Relaxed structures: Fe4Pd3Pt2

In Fe4Pd3Pt2, every Pd atom was replaced by Ni or Cu. Each began in the structure of Fe4Pd3Pt2, and the atoms and the lattice relaxed within its symmetry.

Fe4Cu3Pt2 (Imm2), spin-polarized, relaxed in PBEsol:
{"group": "Imm2", "cell": {"a": 3.478, "b": 8.018, "c": 7.937}, "sites": [["Cu", "2a", 0, 0, 0.0057], ["Cu", "4d", 0, 0.3392, 0.6647], ["Fe", "2a", 0, 0, 0.3418], ["Fe", "2a", 0, 0, 0.6594], ["Fe", "4d", 0, 0.3409, 0.0004], ["Pt", "4d", 0, 0.3276, 0.3315]]}

Fe4Cu3Pt2 (Imm2), spin-polarized, relaxed in HSE06:
{"group": "Imm2", "cell": {"a": 3.625, "b": 8.298, "c": 7.975}, "sites": [["Cu", "2a", 0, 0, 0.0031], ["Cu", "4d", 0, 0.3428, 0.667], ["Fe", "2a", 0, 0, 0.3422], ["Fe", "2a", 0, 0, 0.6645], ["Fe", "4d", 0, 0.3281, 0.9993], ["Pt", "4d", 0, 0.3297, 0.3288]]}

Fe4Cu3Pt2 (Imm2), held on the lattice of Fe4Pd3Pt2, spin-polarized, relaxed in r2SCAN:
{"group": "Imm2", "cell": {"a": 3.897, "b": 8.165, "c": 7.929}, "sites": [["Cu", "2a", 0, 0, 0.0018], ["Cu", "4d", 0, 0.3413, 0.6668], ["Fe", "2a", 0, 0, 0.3517], ["Fe", "2a", 0, 0, 0.6624], ["Fe", "4d", 0, 0.327, 0.9979], ["Pt", "4d", 0, 0.3255, 0.3273]]}

Fe4Cu3Pt2 (Imm2), held on the lattice of Fe4Pd3Pt2, spin-polarized, relaxed in PBEsol:
{"group": "Imm2", "cell": {"a": 3.801, "b": 7.988, "c": 7.995}, "sites": [["Cu", "2a", 0, 0, 0.001], ["Cu", "4d", 0, 0.3369, 0.6655], ["Fe", "2a", 0, 0, 0.3389], ["Fe", "2a", 0, 0, 0.667], ["Fe", "4d", 0, 0.3457, 0], ["Pt", "4d", 0, 0.3239, 0.331]]}
